Crystal record: MgVCo4Ga2 (P4/mmm)

MgVCo4Ga2 was modelled from MgVRh4Ga2 (P4/mmm) by replacing Rh by Co.

Method
Structure relaxed by PBEsol in the program VASP. Relaxed separately: the machine-learned potential MACE-MPA-0 and r2SCAN (VASP).

Computing times, on virtual CPUs of a shared Intel Xeon server
Method | k-points | One run
PBEsol (VASP) | 8×8×6 | not given
r2SCAN (VASP) | 8×8×6 | not given
MACE-MPA-0 | n/a | under 1 s on 1 CPU
PBEsol+DMFT (w2dynamics) | 10×10×8 | 11 min on 8 CPUs
One run is the wall time to compute the 8-atom cell from scratch, at fixed geometry with those k-points, plus any analysis of its bands, orbitals and charges, which differs between methods. DMFT's k-points and times are for primitive cells, which can have fewer atoms, and one run covers its bands and all the iterations of its loop.

The density of states is a broadened average over interpolated bands, and can be 20% or more from the value at the Fermi level itself. The spins were started parallel, and another order may lie lower.

Properties
Property | PBEsol | MACE-MPA-0 | r2SCAN
Formation energy (eV/atom) | −0.276 | −0.250 | −0.201
Spin moment per atom (μB) | 0.11 | n/a | 0.18
Volume per atom (Å³) | 11.68 | 12.22 | 11.85
Bulk modulus (GPa) | n/a | 165 | n/a
Density of states at E_F (states/eV per atom) | 0.82 | n/a | 0.59

It has no band gap in PBEsol, and the states at the Fermi level are mainly Co d. Dynamical mean-field theory (PBEsol+DMFT in w2dynamics; U = 7.3 eV and J = 0.88 eV on Co d; U = 4.9 eV and J = 0.64 eV on V d) describes the paramagnet at 600 K. Such results depend on U and J. The paramagnet is a Fermi liquid. It has a mass enhancement of 1.6 and no large unscreened d moment.

Stability
At 0 K, MACE-MPA-0 finds no imaginary vibration in a supercell of 64 atoms.

Structure
Tetragonal, P4/mmm (No. 123), with a = 4.029 Å, c = 5.758 Å
Mg 1a (0, 0, 0)
V 1d (1/2, 1/2, 1/2)
Ga 1b (0, 0, 1/2), 1c (1/2, 1/2, 0)
Co 4i (0, 1/2, 0.264)